Relaxed structures: CaTi2GeO6

Hydrostatic pressure was applied to CaTi2GeO6. The atoms and the lattice relaxed at each pressure.

CaTi2GeO6 (Fm-3m), at 3 GPa, relaxed in PBEsol (VASP):
{"group": "Fm-3m", "cell": {"a": 7.646}, "sites": [["Ca", "4a", 0, 0, 0], ["Ge", "4b", 0, 0, 0.5], ["O", "24d", 0, 0.25, 0.25], ["Ti", "8c", 0.25, 0.25, 0.25]]}

CaTi2GeO6 (Fm-3m), at 6 GPa, relaxed in PBEsol (VASP):
{"group": "Fm-3m", "cell": {"a": 7.61}, "sites": [["Ca", "4a", 0, 0, 0], ["Ge", "4b", 0, 0, 0.5], ["O", "24d", 0, 0.25, 0.25], ["Ti", "8c", 0.25, 0.25, 0.25]]}

CaTi2GeO6 (Fm-3m), at 9 GPa, relaxed in PBEsol (VASP):
{"group": "Fm-3m", "cell": {"a": 7.576}, "sites": [["Ca", "4a", 0, 0, 0], ["Ge", "4b", 0, 0, 0.5], ["O", "24d", 0, 0.25, 0.25], ["Ti", "8c", 0.25, 0.25, 0.25]]}
